Relaxed structures: Ba3GeO5

In Ba3GeO5, a fraction x of the Ge atoms was replaced by Si. Every composition used one cell of 18 atoms with 2 of these sites, and the atoms and the lattice relaxed.

Ba3GeO5 (I4/mcm), relaxed in PBE (Quantum ESPRESSO):
{"group": "I4/mcm", "cell": {"a": 7.41, "c": 11.749}, "sites": [["Ba", "4a", 0, 0, 0.25], ["Ba", "8h", 0.1831, 0.3169, 0], ["Ge", "4b", 0, 0.5, 0.25], ["O", "4c", 0, 0, 0], ["O", "16l", 0.1346, 0.3654, 0.3429]]}

Ba6SiGeO10 (I-42m), relaxed in PBE (Quantum ESPRESSO):
{"group": "I-42m", "cell": {"a": 7.401, "c": 11.552}, "sites": [["Ba", "4c", 0, 0.5, 0], ["Ba", "8i", 0.183, 0.183, 0.7496], ["Ge", "2a", 0, 0, 0], ["O", "4d", 0, 0.5, 0.25], ["O", "8i", 0.1267, 0.1267, 0.4133], ["O", "8i", 0.1346, 0.1346, 0.0938], ["Si", "2b", 0, 0, 0.5]]}

Ba3SiO5 (I4/mcm), relaxed in PBE (Quantum ESPRESSO):
{"group": "I4/mcm", "cell": {"a": 7.387, "c": 11.358}, "sites": [["Ba", "4a", 0, 0, 0.25], ["Ba", "8h", 0.1835, 0.3165, 0], ["O", "4c", 0, 0, 0], ["O", "16l", 0.1268, 0.3732, 0.3376], ["Si", "4b", 0, 0.5, 0.25]]}
